ScInSnAl (Pmmm)

This crystal was derived from ScZnGaAl (Pmmm) by replacing Zn by In, then replacing Ga by Sn.

r2SCAN: meta-GGA DFT (our DFT code), gave the structure
HSE06: hybrid DFT (our DFT code), relaxed for itself
PBEsol: plane-wave DFT (our DFT code), relaxed for itself
RPA@r2SCAN: random-phase approximation (VASP), at the r2SCAN geometry

Computing times, on virtual CPUs of a shared Intel Xeon server
Method | k-points | One run
r2SCAN (our DFT code) | 9×9×9 | 90 s on 1 CPU
PBEsol (our DFT code) | 9×9×9 | 54 s on 1 CPU
revTPSS (VASP) | 9×9×9 | not given
TM (VASP) | 9×9×9 | not given
HSE06 (our DFT code) | 7×7×7 | 1.8 min on 2 CPUs
RPA@r2SCAN (VASP) | n/a | not given
One run is the wall time to compute the 4-atom cell from scratch, at fixed geometry with those k-points, plus any analysis of its bands, orbitals and charges, which differs between methods. The RPA's time for a cell covers about twenty starts of its program, on the primitive cell and several k-meshes, which count as one run.

The RPA's numerical error is about 5 meV per atom in a crystal with a clear gap and 15 in one without, or at times three times that, so it doesn't resolve smaller differences. The Fermi velocity is from interpolated bands, which at times puts it 10 to 20% too low. HSE06 tends to make a metal's bands too wide and its moments too large, so a GGA is often nearer to measurement. The density of states is a broadened average over interpolated bands, and can be 20% or more from the value at the Fermi level itself.

Orthorhombic, Pmmm (No. 47), with a = 4.249 Å, b = 4.297 Å, c = 4.670 Å
Al 1g (0, 1/2, 1/2)
Sc 1a (0, 0, 0)
In 1d (1/2, 0, 1/2)
Sn 1f (1/2, 1/2, 0)

Property | r2SCAN | HSE06 | PBEsol | RPA@r2SCAN
Formation energy (eV/atom) | −0.316 | −0.316 | −0.355 | −0.301
Volume per atom (Å³) | 21.32 | 21.42 | 20.86 | n/a
Bulk modulus (GPa) | n/a | 70 | 72 | n/a
Density of states at E_F (states/eV per atom) | 0.42 | 0.39 | 0.44 | n/a
Shear modulus (GPa) | n/a | 26 | 26 | n/a
Debye temperature from elasticity (K) | n/a | 252 | 251 | n/a
Highest phonon at Γ (cm⁻¹) | 228 | 230 | 228 | n/a
Mean Fermi velocity (10⁵ m/s) | 6.3 | 6.0 | 6.0 | n/a

It has no band gap in r2SCAN. It has none in HSE06 either. With 12×12×12 k-points in place of 9×9×9, r2SCAN gives a mean Fermi velocity of 6.9 × 10⁵ m/s.

At 0 K, r2SCAN finds no imaginary vibration at the zone centre.